Relaxed structures: Y3IrPtAgIn3

In Y3IrPtAgIn3, one Pt atom in 6 was replaced by Fe or Ni. All runs used one cell of 54 atoms, in which the atoms and the lattice relaxed.

Y3IrPtAgIn3 (P3), relaxed in PBEsol:
{"group": "P3", "cell": {"a": 7.667, "c": 3.764}, "sites": [["Ag", "1c", "2/3", "1/3", 0.0003], ["In", "3d", 0.3992, 0.0659, 0.5001], ["Ir", "1a", 0, 0, 0.4997], ["Pt", "1b", "1/3", "2/3", 0.4997], ["Y", "3d", 0.0734, 0.7491, 0.9999]]}

Y3IrPtAgIn3 (P3), relaxed in r2SCAN:
{"group": "P3", "cell": {"a": 7.743, "c": 3.798}, "sites": [["Ag", "1c", "2/3", "1/3", 0.9996], ["In", "3d", 0.3989, 0.3334, 0.4999], ["Ir", "1a", 0, 0, 0.5002], ["Pt", "1b", "1/3", "2/3", 0.5002], ["Y", "3d", 0.0734, 0.3235, 0.0001]]}

Fe substituting for Pt in Y3IrPtAgIn3 (P3), 1 in 6, spin-polarized, relaxed in PBEsol:
{"group": "R3", "cell": {"a": 13.233, "c": 22.723}, "sites": [["Ag", "9b", 0.0005, 0.3336, 0.5005], ["Ag", "9b", 0.0012, 0.3339, 0.6661], ["Fe", "3a", 0, 0, 0.5835], ["In", "9b", 0.0846, 0.2363, 0.5832], ["In", "9b", 0.0882, 0.2446, 0.4163], ["In", "9b", 0.0885, 0.2446, 0.2501], ["In", "9b", 0.0886, 0.2443, 0.0832], ["In", "9b", 0.0886, 0.5118, 0.5832], ["In", "9b", 0.0889, 0.5111, 0.4172], ["Ir", "9b", 0.0003, 0.6683, 0.5834], ["Ir", "9b", 0.0005, 0.6668, 0.0834], ["Pt", "3a", 0, 0, 0.0832], ["Pt", "3a", 0, 0, 0.25], ["Pt", "3a", 0, 0, 0.4172], ["Pt", "3a", 0, 0, 0.7496], ["Pt", "3a", 0, 0, 0.9168], ["Y", "9b", 0.1912, 0.7251, 0.8336], ["Y", "9b", 0.1914, 0.7253, 0.9996], ["Y", "9b", 0.1915, 0.7261, 0.1654], ["Y", "9b", 0.1915, 0.7262, 0.6664], ["Y", "9b", 0.1918, 0.7261, 0.3345], ["Y", "9b", 0.192, 0.7264, 0.5005]]}

Fe substituting for Pt in Y3IrPtAgIn3 (P3), 1 in 6, spin-polarized, relaxed in r2SCAN:
{"group": "R3", "cell": {"a": 13.399, "c": 22.861}, "sites": [["Ag", "9b", 0.0001, 0.3329, 0.6663], ["Ag", "9b", 0.0003, 0.3344, 0.1668], ["Fe", "3a", 0, 0, 0.25], ["In", "9b", 0.0865, 0.2391, 0.2498], ["In", "9b", 0.0875, 0.2431, 0.0838], ["In", "9b", 0.0885, 0.5121, 0.25], ["In", "9b", 0.0886, 0.2438, 0.4166], ["In", "9b", 0.0887, 0.2442, 0.9167], ["In", "9b", 0.0887, 0.2435, 0.7495], ["Ir", "9b", 0, 0.6663, 0.75], ["Ir", "9b", 0.0012, 0.6667, 0.9167], ["Pt", "3a", 0, 0, 0.0848], ["Pt", "3a", 0, 0, 0.4151], ["Pt", "3a", 0, 0, 0.5836], ["Pt", "3a", 0, 0, 0.7498], ["Pt", "3a", 0, 0, 0.9166], ["Y", "9b", 0.1885, 0.727, 0.0022], ["Y", "9b", 0.1885, 0.7266, 0.8318], ["Y", "9b", 0.1912, 0.7251, 0.5], ["Y", "9b", 0.1912, 0.7248, 0.6665], ["Y", "9b", 0.1915, 0.7262, 0.3331], ["Y", "9b", 0.1922, 0.7256, 0.167]]}

Ni substituting for Pt in Y3IrPtAgIn3 (P3), 1 in 6, relaxed in PBEsol:
{"group": "R3", "cell": {"a": 13.253, "c": 22.604}, "sites": [["Ag", "9b", 0.0002, 0.3345, 0.3327], ["Ag", "9b", 0.0004, 0.3329, 0.5005], ["In", "9b", 0.085, 0.2362, 0.5833], ["In", "9b", 0.0884, 0.5112, 0.9167], ["In", "9b", 0.0887, 0.2446, 0.4163], ["In", "9b", 0.0888, 0.512, 0.5833], ["In", "9b", 0.0888, 0.5111, 0.7498], ["In", "9b", 0.089, 0.2443, 0.7505], ["Ir", "9b", 0.0001, 0.6669, 0.4167], ["Ir", "9b", 0.0004, 0.6681, 0.5834], ["Ni", "3a", 0, 0, 0.5832], ["Pt", "3a", 0, 0, 0.0832], ["Pt", "3a", 0, 0, 0.2501], ["Pt", "3a", 0, 0, 0.4166], ["Pt", "3a", 0, 0, 0.7504], ["Pt", "3a", 0, 0, 0.9167], ["Y", "9b", 0.1914, 0.7268, 0.5005], ["Y", "9b", 0.1914, 0.7255, 0.8334], ["Y", "9b", 0.1916, 0.7265, 0.6664], ["Y", "9b", 0.1917, 0.7257, 0.9998], ["Y", "9b", 0.1921, 0.7256, 0.1662], ["Y", "9b", 0.1925, 0.7255, 0.3338]]}

Ni substituting for Pt in Y3IrPtAgIn3 (P3), 1 in 6, relaxed in r2SCAN:
{"group": "R3", "cell": {"a": 13.39, "c": 22.786}, "sites": [["Ag", "9b", 0, 0.3343, 0.9993], ["Ag", "9b", 0.0002, 0.3339, 0.8339], ["In", "9b", 0.085, 0.2357, 0.2499], ["In", "9b", 0.0887, 0.2443, 0.0831], ["In", "9b", 0.0888, 0.5116, 0.5834], ["In", "9b", 0.0889, 0.2441, 0.7498], ["In", "9b", 0.089, 0.5124, 0.2499], ["In", "9b", 0.089, 0.244, 0.4171], ["Ir", "9b", 0.0001, 0.6669, 0.0834], ["Ir", "9b", 0.0004, 0.6679, 0.2501], ["Ni", "3a", 0, 0, 0.2499], ["Pt", "3a", 0, 0, 0.0836], ["Pt", "3a", 0, 0, 0.4166], ["Pt", "3a", 0, 0, 0.5833], ["Pt", "3a", 0, 0, 0.7499], ["Pt", "3a", 0, 0, 0.9168], ["Y", "9b", 0.191, 0.7263, 0.3331], ["Y", "9b", 0.191, 0.7254, 0.6666], ["Y", "9b", 0.191, 0.7253, 0.5], ["Y", "9b", 0.1911, 0.7265, 0.1671], ["Y", "9b", 0.1915, 0.7256, 0.8329], ["Y", "9b", 0.1917, 0.7255, 0.0005]]}
